Relaxed structures: Ga4TeS3

In Ga4TeS3, one Te atom in 4 was replaced by As or Bi. All runs used one cell of 32 atoms, in which the atoms and the lattice relaxed.

Ga4TeS3 (P3m1), relaxed in rVV10:
{"group": "P3m1", "cell": {"a": 3.79, "c": 15.866}, "sites": [["Ga", "1b", "1/3", "2/3", 0.1642], ["Ga", "1b", "1/3", "2/3", 0.3209], ["Ga", "1c", "2/3", "1/3", 0.686], ["Ga", "1c", "2/3", "1/3", 0.8416], ["S", "1b", "1/3", "2/3", 0.9063], ["S", "1c", "2/3", "1/3", 0.1003], ["S", "1c", "2/3", "1/3", 0.3859], ["Te", "1b", "1/3", "2/3", 0.5946]]}

Ga4TeS3 (P3m1), relaxed in r2SCAN+D4:
{"group": "P3m1", "cell": {"a": 3.713, "c": 15.92}, "sites": [["Ga", "1b", "1/3", "2/3", 0.6808], ["Ga", "1b", "1/3", "2/3", 0.8341], ["Ga", "1c", "2/3", "1/3", 0.1603], ["Ga", "1c", "2/3", "1/3", 0.3124], ["S", "1b", "1/3", "2/3", 0.0969], ["S", "1c", "2/3", "1/3", 0.6174], ["S", "1c", "2/3", "1/3", 0.8968], ["Te", "1b", "1/3", "2/3", 0.4014]]}

As substituting for Te in Ga4TeS3 (P3m1), 1 in 4, relaxed in r2SCAN+D3(BJ):
{"group": "P3m1", "cell": {"a": 7.311, "c": 15.991}, "sites": [["As", "1a", 0, 0, 0.5972], ["Ga", "1a", 0, 0, 0.1672], ["Ga", "1a", 0, 0, 0.3198], ["Ga", "1c", "2/3", "1/3", 0.6894], ["Ga", "1c", "2/3", "1/3", 0.8408], ["Ga", "3d", 0.0001, 0.5001, 0.1669], ["Ga", "3d", 0.0003, 0.5001, 0.3193], ["Ga", "3d", 0.1534, 0.3068, 0.6866], ["Ga", "3d", 0.1656, 0.3312, 0.8381], ["S", "1a", 0, 0, 0.9053], ["S", "1c", "2/3", "1/3", 0.1027], ["S", "1c", "2/3", "1/3", 0.3839], ["S", "3d", 0.0012, 0.5006, 0.903], ["S", "3d", 0.1666, 0.3332, 0.1027], ["S", "3d", 0.1668, 0.3335, 0.3843], ["Te", "3d", 0.0023, 0.5011, 0.597]]}

As substituting for Te in Ga4TeS3 (P3m1), 1 in 4, relaxed in rVV10:
{"group": "P3m1", "cell": {"a": 7.467, "c": 15.993}, "sites": [["As", "1a", 0, 0, 0.5941], ["Ga", "1a", 0, 0, 0.1655], ["Ga", "1a", 0, 0, 0.3209], ["Ga", "1c", "2/3", "1/3", 0.6885], ["Ga", "1c", "2/3", "1/3", 0.843], ["Ga", "3d", 0.0002, 0.5001, 0.1652], ["Ga", "3d", 0.0003, 0.5001, 0.3204], ["Ga", "3d", 0.1535, 0.3069, 0.6854], ["Ga", "3d", 0.1658, 0.3316, 0.8399], ["S", "1a", 0, 0, 0.908], ["S", "1c", "2/3", "1/3", 0.1001], ["S", "1c", "2/3", "1/3", 0.3862], ["S", "3d", 0.001, 0.5005, 0.9062], ["S", "3d", 0.1666, 0.3332, 0.1001], ["S", "3d", 0.1667, 0.3335, 0.3867], ["Te", "3d", 0.0022, 0.5011, 0.5939]]}

As substituting for Te in Ga4TeS3 (P3m1), 1 in 4, relaxed in r2SCAN+D4:
{"group": "P3m1", "cell": {"a": 7.315, "c": 16.037}, "sites": [["As", "1a", 0, 0, 0.5978], ["Ga", "1a", 0, 0, 0.1672], ["Ga", "1a", 0, 0, 0.3194], ["Ga", "1c", "2/3", "1/3", 0.6898], ["Ga", "1c", "2/3", "1/3", 0.8408], ["Ga", "3d", 0.0001, 0.5001, 0.1669], ["Ga", "3d", 0.0003, 0.5001, 0.3189], ["Ga", "3d", 0.1534, 0.3069, 0.6869], ["Ga", "3d", 0.1656, 0.3312, 0.838], ["S", "1a", 0, 0, 0.905], ["S", "1c", "2/3", "1/3", 0.103], ["S", "1c", "2/3", "1/3", 0.3833], ["S", "3d", 0.0012, 0.5006, 0.9027], ["S", "3d", 0.1666, 0.3332, 0.103], ["S", "3d", 0.1668, 0.3335, 0.3838], ["Te", "3d", 0.0023, 0.5011, 0.5976]]}

Bi substituting for Te in Ga4TeS3 (P3m1), 1 in 4, relaxed in r2SCAN+D3(BJ):
{"group": "P3m1", "cell": {"a": 7.359, "c": 16.077}, "sites": [["Bi", "1a", 0, 0, 0.5773], ["Ga", "1a", 0, 0, 0.1652], ["Ga", "1a", 0, 0, 0.3168], ["Ga", "1c", "2/3", "1/3", 0.6905], ["Ga", "1c", "2/3", "1/3", 0.841], ["Ga", "3d", 0.1544, 0.3088, 0.6908], ["Ga", "3d", 0.165, 0.3301, 0.8413], ["Ga", "3d", 0.5003, 0.0005, 0.1656], ["Ga", "3d", 0.5005, 0.001, 0.3173], ["S", "1a", 0, 0, 0.9082], ["S", "1c", "2/3", "1/3", 0.1021], ["S", "1c", "2/3", "1/3", 0.382], ["S", "3d", 0.0002, 0.5001, 0.9041], ["S", "3d", 0.1668, 0.3336, 0.3808], ["S", "3d", 0.1669, 0.3337, 0.1027], ["Te", "3d", 0.0043, 0.5021, 0.6031]]}

Bi substituting for Te in Ga4TeS3 (P3m1), 1 in 4, relaxed in rVV10:
{"group": "P3m1", "cell": {"a": 7.519, "c": 16.079}, "sites": [["Bi", "1a", 0, 0, 0.5733], ["Ga", "1a", 0, 0, 0.1632], ["Ga", "1a", 0, 0, 0.3176], ["Ga", "1c", "2/3", "1/3", 0.6886], ["Ga", "1c", "2/3", "1/3", 0.8424], ["Ga", "3d", 0.1546, 0.3093, 0.6899], ["Ga", "3d", 0.1654, 0.3308, 0.8435], ["Ga", "3d", 0.5003, 0.0006, 0.1641], ["Ga", "3d", 0.5006, 0.0011, 0.3187], ["S", "1a", 0, 0, 0.9109], ["S", "1c", "2/3", "1/3", 0.0997], ["S", "1c", "2/3", "1/3", 0.3847], ["S", "3d", 0.1667, 0.3333, 0.3833], ["S", "3d", 0.167, 0.3339, 0.1002], ["S", "3d", 0.5002, 0.0004, 0.9073], ["Te", "3d", 0.0046, 0.5023, 0.5995]]}

Bi substituting for Te in Ga4TeS3 (P3m1), 1 in 4, relaxed in r2SCAN+D4:
{"group": "P3m1", "cell": {"a": 7.365, "c": 16.126}, "sites": [["Bi", "1a", 0, 0, 0.5778], ["Ga", "1a", 0, 0, 0.1652], ["Ga", "1a", 0, 0, 0.3164], ["Ga", "1c", "2/3", "1/3", 0.6908], ["Ga", "1c", "2/3", "1/3", 0.841], ["Ga", "3d", 0.1544, 0.3088, 0.6911], ["Ga", "3d", 0.165, 0.33, 0.8413], ["Ga", "3d", 0.5002, 0.0005, 0.1657], ["Ga", "3d", 0.5005, 0.001, 0.317], ["S", "1a", 0, 0, 0.9079], ["S", "1c", "2/3", "1/3", 0.1025], ["S", "1c", "2/3", "1/3", 0.3813], ["S", "3d", 0.0002, 0.5001, 0.9038], ["S", "3d", 0.1668, 0.3335, 0.3803], ["S", "3d", 0.1668, 0.3337, 0.103], ["Te", "3d", 0.0043, 0.5021, 0.6037]]}
